Relaxed structures: GaP

Films of GaP with (10-10) faces were cut to different thicknesses. Each has the bulk's composition, and bare surfaces. The in-plane lattice was held at the bulk's, and all atoms relaxed.

GaP (P63mc), relaxed in revPBE (GPAW):
{"group": "P6_3mc", "cell": {"a": 3.933, "c": 6.472}, "sites": [["Ga", "2b", "1/3", "2/3", 0.0004], ["P", "2b", "1/3", "2/3", 0.3746]]}

The (10-10) surface of GaP (P63mc), 6.7 Å film, relaxed in PBE (VASP):
8
Lattice="3.8803 0 0 0 6.3927 0 0 0 17.4819" pbc="T T F"
P 1.94 3.988 6.265
Ga 1.94 6.145 7.005
Ga 0 3.347 7.481
P 0 0.904 7.647
P 0 4.1 9.834
Ga 0 0.15 10.001
Ga 1.94 2.949 10.477
P 1.94 0.792 11.217

The (10-10) surface of GaP (P63mc), 6.7 Å film, relaxed in revPBE (GPAW):
8
Lattice="3.9328 0 0 0 6.4721 0 0 0 17.4819" pbc="T T F"
P 1.966 4.035 6.222
Ga 1.966 6.216 6.99
Ga 0 3.395 7.461
P 0 0.915 7.643
P 0 4.151 9.839
Ga 0 0.159 10.021
Ga 1.966 2.98 10.492
P 1.966 0.799 11.26

The (10-10) surface of GaP (P63mc), 10.1 Å film, relaxed in PBE (VASP):
12
Lattice="3.8803 0 0 0 6.3927 0 0 0 20.8434" pbc="T T F"
P 1.94 3.949 6.278
Ga 1.94 6.106 6.989
Ga 0 3.332 7.514
P 0 0.885 7.62
P 0 4.051 9.822
Ga 0 0.056 9.91
Ga 1.94 3.253 10.933
P 1.94 0.855 11.021
P 1.94 4.082 13.223
Ga 1.94 0.135 13.33
Ga 0 2.909 13.854
P 0 0.752 14.565

The (10-10) surface of GaP (P63mc), 10.1 Å film, relaxed in revPBE (GPAW):
12
Lattice="3.9328 0 0 0 6.4721 0 0 0 20.8434" pbc="T T F"
P 1.966 3.994 6.214
Ga 1.966 6.177 6.95
Ga 0 3.378 7.471
P 0 0.895 7.591
P 0 4.104 9.81
Ga 0 0.061 9.907
Ga 1.966 3.297 10.937
P 1.966 0.868 11.034
P 1.966 4.131 13.253
Ga 1.966 0.142 13.373
Ga 0 2.941 13.893
P 0 0.758 14.63

The (10-10) surface of GaP (P63mc), 13.4 Å film, relaxed in PBE (VASP):
16
Lattice="3.8803 0 0 0 6.3927 0 0 0 24.2049" pbc="T T F"
P 1.94 3.93 6.281
Ga 1.94 6.089 6.982
Ga 0 3.322 7.523
P 0 0.872 7.614
P 0 4.03 9.831
Ga 0 0.029 9.895
P 1.94 0.852 10.995
Ga 1.94 3.249 10.959
Ga 1.94 0.053 13.246
P 1.94 4.049 13.209
Ga 0 3.226 14.31
P 0 0.834 14.374
P 0 4.068 16.591
Ga 0 0.126 16.682
Ga 1.94 2.893 17.223
P 1.94 0.734 17.924

The (10-10) surface of GaP (P63mc), 13.4 Å film, relaxed in revPBE (GPAW):
16
Lattice="3.9328 0 0 0 6.4721 0 0 0 24.2049" pbc="T T F"
P 1.966 3.976 6.195
Ga 1.966 6.16 6.923
Ga 0 3.367 7.458
P 0 0.881 7.562
P 0 4.082 9.797
Ga 0 0.032 9.869
Ga 1.966 3.292 10.94
P 1.966 0.864 10.984
P 1.966 4.1 13.221
Ga 1.966 0.056 13.265
Ga 0 3.268 14.336
P 0 0.846 14.408
P 0 4.117 16.643
Ga 0 0.131 16.747
Ga 1.966 2.924 17.282
P 1.966 0.739 18.01
